CoVRhO4 (Imma)

The starting structure is that of MgVCrO4 (Imma), with Cr replaced by Rh, and Mg replaced by Co.

Method
VASP relaxed the atoms and the lattice in PBE+U, with PBE PAW potentials (O, V_pv, Co, Rh_pv), a 520 eV cutoff, Gaussian smearing of 0.05 eV, U = 3.25 eV on V d, U = 3.32 eV on Co d and 5×5×5 k-points along the computed cell's own vectors. r2SCAN was run once at that geometry, with no U, from the same starting spins. The spins are collinear and spin–orbit coupling is left out, so no moment has an orbital part. An atom's moment is the part within a sphere round it, so the atoms' moments needn't add up to the cell's. In a test, such moments on V to Ni lay typically 0.2 to 0.4 μB from measured ordered moments. In a test, a search of spin orders like the one below ended with antiparallel spins for three in four known antiferromagnets, and with parallel ones for seven in eight ferromagnets.

Computing times, on virtual CPUs of a shared Intel Xeon server
Method | k-points | Work | Runs | Total CPU time
PBE+U (VASP) | 5×5×5 | 1 cell of 14 atoms, relaxed | 11 | 2.8 h
r2SCAN (VASP) | 5×5×5 | 1 cell of 14 atoms, fixed geometry | 1 | 60 min
A total includes any relaxation, mostly from another method's geometry, and further runs for band edges, spin states, other properties or references, whose cells and meshes can differ.

The PBE+U formation energy is against the pure elements, each relaxed by the same method but with no U on V or Co. It includes the fitted corrections of Wang et al. (2021) that the Materials Project uses: −0.687 eV for each O, −1.700 eV for each V and −1.638 eV for each Co. In a test on known compounds, such values lay typically 0.05 eV per atom from measured enthalpies, and over 0.18 in one case of ten. It doesn't show whether the crystal is stable against other compounds.

Structure
The crystal is orthorhombic (Imma). Its 14-atom cell in JSON:
{"lattice_angstrom": [[-3.014, 3.0779, 4.2257], [3.014, -3.0779, 4.2257], [3.014, 3.0779, -4.2257]], "species": ["O", "O", "O", "O", "O", "O", "O", "O", "V", "V", "Co", "Co", "Rh", "Rh"], "fractional": [[0.7582, 0.2378, 0.9796], [0.7582, 0.7787, 0.5204], [0.2418, 0.7622, 0.0204], [0.2418, 0.2213, 0.4796], [0.7667, 0.2453, 0.5214], [0.2239, 0.2453, 0.9786], [0.2333, 0.7547, 0.4786], [0.7761, 0.7547, 0.0214], [0.0, 0.0, 0.5], [0.0, 0.5, 0.0], [0.6202, 0.3702, 0.25], [0.3798, 0.6298, 0.75], [0.0, 0.0, 0.0], [0.5, 0.0, 0.5]]}

Spin moments in μB, in the same order of atoms:
PBE+U: 0.04 0.02 −0.02 −0.04 0.03 0.03 −0.03 −0.03 1.87 −1.87 2.66 −2.66 0.00 0.00
r2SCAN: 0.06 0.03 −0.03 −0.06 0.05 0.05 −0.05 −0.05 1.79 −1.79 2.59 −2.59 0.00 0.00

Results
Net spin moment of the 14-atom cell: PBE+U gives 0.00 μB, r2SCAN gives 0.02 μB
Formation energy: PBE+U gives −1.726 eV/atom
Volume: PBE+U gives 11.20 Å³ per atom

In PBE+U the state given has antiparallel spins that cancel, and a gap at the computed k-points. Its spins started with sizes of 3 μB on V and 4 μB on Co. The crystal was first relaxed from a start with parallel spins, and two other patterns of signs were then tried at that geometry. The lower lay 199 meV per atom of Co or V below the first state, so it was relaxed in its turn and is the one given. The first had parallel spins, with a net moment of 10.00 μB for this cell. An order that wasn't tried may lie lower. The relaxation kept the symmetry of the atoms and their starting spins. Any distortions of under 0.02 Å were then averaged out.